CdTl2In2As4Se (R3m)

This crystal was modelled from CdIn4As4S (R3m) by replacing S by Se, then replacing 50% of the In by Tl in an ordered pattern.

The DFT code relaxed the cell in PBE, with the DFT code's soft PAW datasets, plane waves to 420 eV, Gaussian smearing of 0.02 eV. A copy was also relaxed with the machine-learned potential MACE-MPA-0+D3(BJ).

Computing times, on virtual CPUs of a shared Intel Xeon (Granite Rapids) server
Method | k-points | One run
PBE | 6×6×6 | 4.2 min on 1 CPU
r2SCAN | 6×6×6 | 4.6 min on 2 CPUs
B3LYP+D3(BJ) | 4×4×4 | 5.6 min on 4 CPUs
MACE-MPA-0+D3(BJ) | n/a | under 1 s on 1 CPU
One run is the wall time to compute the 10-atom cell from scratch, at fixed geometry with those k-points, plus any analysis of its bands, orbitals and charges, which differs between methods.

data_CdTl2In2As4Se
_symmetry_space_group_name_H-M 'R3m'
_symmetry_Int_Tables_number 160
_cell_length_a 4.429
_cell_length_b 4.429
_cell_length_c 54.22
_cell_angle_alpha 90
_cell_angle_beta 90
_cell_angle_gamma 120
loop_
_atom_site_label
_atom_site_fract_x
_atom_site_fract_y
_atom_site_fract_z
Se1 0 0 0.3502
As1 0 0 0.9503
As2 0 0 0.5486
As3 0 0 0.1497
As4 0 0 0.751
Cd1 0 0 0.9992
Tl1 0 0 0.5996
In1 0 0 0.1996
In2 0 0 0.8007
Tl2 0 0 0.4011

Cd has 1 As at 2.65 and 3 Se at 2.73 Å; In has 4 As at 2.69 to 2.70 Å.

Property | Method and value
Formation energy (eV/atom) | PBE gives −0.154, MACE-MPA-0+D3(BJ) gives −0.110
Volume per atom (Å³) | PBE gives 30.70, MACE-MPA-0+D3(BJ) gives 29.45
Bulk modulus (GPa) | MACE-MPA-0+D3(BJ) gives 53

It has no band gap in PBE.

At 0 K, MACE-MPA-0+D3(BJ) finds no imaginary vibration at the zone centre. Its PBE energy of mixing from CdIn4As4Se and CdTl4As4Se in the R3m structure is +6 meV/atom.